Relaxed structures: GaAl2N3

Shear strain was applied to GaAl2N3 between [1-100] and [0001]. The strain is the decrease of the right angle between them, in hundredths of a radian. Only the atoms relaxed in the strained cells.

GaAl2N3 (P63mc), +1.8% shear strain between [1-100] and [0001], relaxed in PBE (ABINIT):
{"group": "Cm", "cell": {"a": 5.472, "b": 3.159, "c": 15.316, "beta": 91.03}, "sites": [["Al", "2a", 0.1659, 0.5, 0.3351], ["Al", "2a", 0.1668, 0.5, 0.9984], ["Al", "2a", 0.3326, 0, 0.8351], ["Al", "2a", 0.3334, 0, 0.4984], ["Ga", "2a", 0.1654, 0.5, 0.6662], ["Ga", "2a", 0.3322, 0, 0.1661], ["N", "2a", 0.167, 0.5, 0.2104], ["N", "2a", 0.1671, 0.5, 0.8736], ["N", "2a", 0.1679, 0.5, 0.5364], ["N", "2a", 0.3336, 0, 0.7104], ["N", "2a", 0.3337, 0, 0.3736], ["N", "2a", 0.3345, 0, 0.0364]]}

GaAl2N3 (P63mc), +3.6% shear strain between [1-100] and [0001], relaxed in PBE (ABINIT):
{"group": "Cm", "cell": {"a": 5.473, "b": 3.159, "c": 15.318, "beta": 92.06}, "sites": [["Al", "2a", 0.1651, 0.5, 0.3351], ["Al", "2a", 0.1669, 0.5, 0.9984], ["Al", "2a", 0.3319, 0, 0.8351], ["Al", "2a", 0.3335, 0, 0.4984], ["Ga", "2a", 0.1642, 0.5, 0.6661], ["Ga", "2a", 0.331, 0, 0.1661], ["N", "2a", 0.1675, 0.5, 0.2104], ["N", "2a", 0.1676, 0.5, 0.8736], ["N", "2a", 0.1691, 0.5, 0.5364], ["N", "2a", 0.3337, 0, 0.7104], ["N", "2a", 0.3339, 0, 0.3736], ["N", "2a", 0.3356, 0, 0.0364]]}

GaAl2N3 (P63mc), +5.4% shear strain between [1-100] and [0001], relaxed in PBE (ABINIT):
{"group": "Cm", "cell": {"a": 5.474, "b": 3.159, "c": 15.321, "beta": 93.09}, "sites": [["Al", "2a", 0.1643, 0.5, 0.3351], ["Al", "2a", 0.1671, 0.5, 0.9984], ["Al", "2a", 0.3312, 0, 0.8351], ["Al", "2a", 0.3335, 0, 0.4984], ["Ga", "2a", 0.1629, 0.5, 0.6661], ["Ga", "2a", 0.3299, 0, 0.1661], ["N", "2a", 0.1681, 0.5, 0.2104], ["N", "2a", 0.1683, 0.5, 0.8736], ["N", "2a", 0.1704, 0.5, 0.5364], ["N", "2a", 0.3337, 0, 0.7104], ["N", "2a", 0.334, 0, 0.3736], ["N", "2a", 0.3366, 0, 0.0364]]}
